Relaxed structures: CoNi

Biaxial strain was applied to CoNi in the (001) plane. Positive strain is tensile. The atoms and the rest of the lattice relaxed, so that the only stress is the imposed one.

CoNi (P4/mmm), -0.75% biaxial strain in the (001) plane, spin-polarized, relaxed in PBEsol (VASP):
{"group": "P4/mmm", "cell": {"a": 2.425, "c": 10.503}, "sites": [["Co", "1c", 0.5, 0.5, 0], ["Co", "2g", 0, 0, 0.1659], ["Ni", "1b", 0, 0, 0.5], ["Ni", "2h", 0.5, 0.5, 0.3321]]}

CoNi (P4/mmm), +0.75% biaxial strain in the (001) plane, spin-polarized, relaxed in PBEsol (VASP):
{"group": "P4/mmm", "cell": {"a": 2.462, "c": 10.32}, "sites": [["Co", "1c", 0.5, 0.5, 0], ["Co", "2g", 0, 0, 0.1655], ["Ni", "1b", 0, 0, 0.5], ["Ni", "2h", 0.5, 0.5, 0.3319]]}

CoNi (P4/mmm), +1.5% biaxial strain in the (001) plane, spin-polarized, relaxed in PBEsol (VASP):
{"group": "P4/mmm", "cell": {"a": 2.48, "c": 10.232}, "sites": [["Co", "1c", 0.5, 0.5, 0], ["Co", "2g", 0, 0, 0.1655], ["Ni", "1b", 0, 0, 0.5], ["Ni", "2h", 0.5, 0.5, 0.3319]]}

CoNi (P4/mmm), +1.5% biaxial strain in the (001) plane, other dimensions held, spin-polarized, relaxed in PBEsol (VASP):
{"group": "P4/mmm", "cell": {"a": 2.48, "c": 10.41}, "sites": [["Co", "1c", 0.5, 0.5, 0], ["Co", "2g", 0, 0, 0.1654], ["Ni", "1b", 0, 0, 0.5], ["Ni", "2h", 0.5, 0.5, 0.3317]]}
